Relaxed structures: Sr3P4

In Sr3P4, one P atom in 16 (8-fold site) was replaced by Si or S. All runs used one cell of 28 atoms, in which the atoms and the lattice relaxed.

Sr3P4 (Cc), relaxed in r2SCAN (VASP):
{"group": "Cc", "cell": {"a": 5.86, "b": 17.426, "c": 7.741, "beta": 112.24}, "sites": [["P", "4a", 0.2727, 0.4517, 0.3156], ["P", "4a", 0.2933, 0.1263, 0.3394], ["P", "4a", 0.454, 0.1238, 0.6606], ["P", "4a", 0.4571, 0.2017, 0.1843], ["Sr", "4a", 0.371, 0.375, 0], ["Sr", "4a", 0.3747, 0.0433, 0.9958], ["Sr", "4a", 0.3789, 0.2933, 0.5042]]}

Si substituting for P (8-fold site) in Sr3P4 (Cc), 1 in 16, spin-polarized, relaxed in r2SCAN (VASP):
28
Lattice="7.2126 -0.0076 2.9409 -0.0104 8.7256 -2.9381 -7.2048 0.005 8.8041" pbc="T T T"
Si 2.409 4.469 0.043
Sr 3.673 7.347 0.021
Sr 0.002 0.001 1.494
P -1.335 3.028 1.525
Sr -0.006 5.806 1.477
P -1.166 8.722 1.475
P -2.45 4.341 2.939
Sr -3.58 7.309 2.919
P 2.27 1.332 2.998
Sr 3.603 4.36 2.978
P 4.929 7.402 3.001
P 1.154 0.024 4.416
Sr -0.019 2.945 4.378
P 1.338 5.705 4.481
Sr 3.575 1.433 5.87
Sr -3.576 4.365 5.881
P 2.455 4.384 5.885
P -2.252 7.367 5.932
P -4.932 1.353 5.957
P -5.889 5.7 7.342
Sr 0.044 5.778 7.328
P -1.146 8.692 7.345
Sr 0.021 0.004 7.366
P -1.294 3.008 7.354
Sr -3.628 1.369 8.8
P -2.506 4.222 8.794
Sr -0.085 2.923 10.231
P 1.161 0.015 10.289

Si substituting for P (8-fold site) in Sr3P4 (Cc), 1 in 16, spin-polarized, relaxed in PBEsol (VASP):
28
Lattice="7.1186 -0.0095 2.9102 -0.0148 8.6088 -2.9023 -7.1039 0.0081 8.6946" pbc="T T T"
Sr 3.619 7.237 0.027
Si 2.357 4.392 0.053
Sr 0.003 0.001 1.48
P -1.29 2.968 1.495
Sr -0.005 5.738 1.466
P -2.402 4.287 2.905
Sr 3.56 4.303 2.949
Sr -3.53 7.21 2.892
P 2.266 1.338 2.951
P 4.839 7.28 2.962
Sr -0.016 2.907 4.329
P -1.154 0.005 4.362
P 1.157 0.025 4.365
P 1.302 5.656 4.419
Sr 3.53 1.416 5.807
Sr -3.533 4.305 5.815
P 2.407 4.322 5.816
P -2.239 7.243 5.847
P -4.839 1.362 5.875
P -5.826 5.657 7.244
Sr 0.042 5.702 7.248
Sr 0.028 0.006 7.283
P -1.257 2.941 7.255
P -1.145 8.579 7.258
Sr -3.579 1.35 8.701
P -2.454 4.169 8.688
Sr -0.077 2.885 10.116
P 1.165 0.01 10.167

S substituting for P (8-fold site) in Sr3P4 (Cc), 1 in 16, spin-polarized, relaxed in r2SCAN (VASP):
28
Lattice="7.3194 -0.0531 2.9053 -0.0626 8.6731 -2.912 -7.311 0.0373 8.6959" pbc="T T T"
Sr 3.626 7.147 -0.042
S 2.053 4.447 0.059
Sr -0.136 5.77 1.439
P -1.243 8.673 1.44
Sr -0.045 0.004 1.475
P -1.454 3.016 1.505
P 2.303 1.281 2.921
P -2.555 4.331 2.934
Sr 3.641 4.294 2.86
Sr -3.676 7.29 2.905
P 4.913 7.318 2.959
P 1.152 0.009 4.339
Sr -0.024 2.92 4.293
P 1.382 5.653 4.359
Sr -0.006 8.651 4.366
Sr 3.597 1.383 5.792
P 2.47 4.331 5.807
P -2.317 7.351 5.834
P -4.995 1.38 5.902
Sr -3.677 4.364 5.942
P -1.262 2.907 7.231
Sr 0.031 5.73 7.184
P -6.048 5.806 7.214
P -6.127 0.052 7.287
P -1.2 8.629 7.261
Sr -3.627 1.443 8.72
P -2.158 4.222 8.693
Sr -0.004 2.884 10.198

S substituting for P (8-fold site) in Sr3P4 (Cc), 1 in 16, spin-polarized, relaxed in PBEsol (VASP) (doubtful):
28
Lattice="7.185 -0.0446 2.8691 -0.0502 8.5732 -2.8803 -7.1818 0.0269 8.6001" pbc="T T T"
S 2.117 4.397 -0.02
Sr 3.562 7.081 -0.037
Sr -0.096 5.69 1.417
P -1.221 8.563 1.431
Sr -0.046 0.02 1.461
P -1.373 2.948 1.487
Sr 3.595 4.241 2.847
P 2.29 1.295 2.886
P -2.471 4.273 2.906
Sr -3.602 7.189 2.873
P 4.813 7.213 2.915
P 1.158 -0.003 4.294
Sr -0.024 2.874 4.273
P 1.335 5.601 4.289
Sr -0.014 8.551 4.322
Sr 3.538 1.37 5.739
P 2.412 4.276 5.739
P -4.874 1.36 5.817
P -2.325 7.254 5.753
Sr -3.614 4.326 5.866
P -6.054 5.696 7.133
Sr 0.025 5.676 7.089
P -5.993 0.029 7.199
P -1.262 2.888 7.178
P -1.204 8.524 7.182
Sr -3.579 1.449 8.616
P -2.114 4.248 8.648
Sr -0.005 2.819 10.07
